Rb3FeAs2O8 (C2/m)

The starting structure is that of Na3InP2O8 (C2/m), with In replaced by Fe, P replaced by As, and Na replaced by Rb.

Method
VASP relaxed the atoms and the lattice in PBE+U, with PBE PAW potentials (O, Fe_pv, As, Rb_sv), a 520 eV cutoff, Gaussian smearing of 0.05 eV, U = 5.3 eV on Fe d and 4×3×3 k-points along the computed cell's own vectors. r2SCAN was run once at that geometry, with no U, from the same starting spins. The spins are collinear and spin–orbit coupling is left out, so no moment has an orbital part. An atom's moment is the part within a sphere round it, so the atoms' moments needn't add up to the cell's. In a test, such moments on V to Ni lay typically 0.2 to 0.4 μB from measured ordered moments. In a test, a search of spin orders like the one below ended with antiparallel spins for three in four known antiferromagnets, and with parallel ones for seven in eight ferromagnets.

Computing times, on virtual CPUs of a shared server
Method | k-points | Work | Runs | Total CPU time
PBE+U (VASP) | 4×3×3 | 1 cell of 28 atoms, relaxed | 7 | 4.7 h
r2SCAN (VASP) | 4×3×3 | 1 cell of 28 atoms, fixed geometry | 1 | 93 min
A total includes any relaxation, mostly from another method's geometry, and further runs for band edges, spin states, other properties or references, whose cells and meshes can differ.

The PBE+U formation energy is against the pure elements, each relaxed by the same method but with no U on Fe. It includes the fitted corrections of Wang et al. (2021) that the Materials Project uses: −0.687 eV for each O and −2.256 eV for each Fe. In a test on known compounds, such values lay typically 0.05 eV per atom from measured enthalpies, and over 0.18 in one case of ten. It doesn't show whether the crystal is stable against other compounds.

Results
Property | Method and value
Net spin moment of the 28-atom cell | PBE+U gives 0.00 μB, r2SCAN gives 0.00 μB
Formation energy | PBE+U gives −1.910 eV/atom
Volume | PBE+U gives 16.41 Å³ per atom

In PBE+U the state given has antiparallel spins that cancel, and a gap at the computed k-points. Its spins started with sizes of 5 μB on Fe. The cell was doubled to hold this order. The crystal was first relaxed from a start with parallel spins, and two other patterns of signs were then tried at that geometry. The lower lay 3 meV per atom of Fe below the first state, so it was relaxed in its turn and is the one given. The first had parallel spins, with a net moment of 10.00 μB for this cell. So small a difference leaves the true order open. The relaxation kept the symmetry of the atoms and their starting spins. Any distortions of under 0.02 Å were then averaged out.

Structure
The crystal is monoclinic (C2/m). Its 28-atom cell in extended XYZ format, in Å:
28
Lattice="0 5.6937 0 0.0291 0 -8.3656 -9.6495 0 0.0082" pbc="T T T"
O -1.984 0 -3.238
O -7.636 0 -5.119
O -5.307 4.261 -1.398
O -4.314 4.261 -6.959
O -4.314 1.433 -6.959
O -5.307 1.433 -1.398
O -2.844 0 -0.559
O -6.776 0 -7.799
O -6.809 2.847 -3.234
O -2.811 2.847 -5.123
O -0.482 1.414 -1.402
O -9.138 1.414 -6.955
O -9.138 4.279 -6.955
O -0.482 4.279 -1.402
O -7.669 2.847 -0.555
O -1.951 2.847 -7.803
Fe -4.825 0 0.004
Fe 0 2.847 0
As -8.137 0 -6.748
As -1.484 0 -1.609
As -3.312 2.847 -6.752
As -6.308 2.847 -1.605
Rb -7.805 0 -2.274
Rb -4.81 0 -4.179
Rb -1.815 0 -6.083
Rb -2.981 2.847 -2.278
Rb 0.015 2.847 -4.183
Rb -6.64 2.847 -6.079

Spin moments in μB, in the same order of atoms:
PBE+U: −0.02 −0.02 0.06 0.06 0.06 0.06 0.06 0.06 0.02 0.02 −0.06 −0.06 −0.06 −0.06 −0.06 −0.06 4.34 −4.34 0.00 0.00 0.00 0.00 0.00 0.00 0.00 0.00 0.00 0.00
r2SCAN: −0.02 −0.02 0.08 0.08 0.08 0.08 0.08 0.08 0.02 0.02 −0.08 −0.08 −0.08 −0.08 −0.08 −0.08 4.18 −4.18 0.00 0.00 0.00 0.00 0.00 0.00 0.00 0.00 0.00 0.00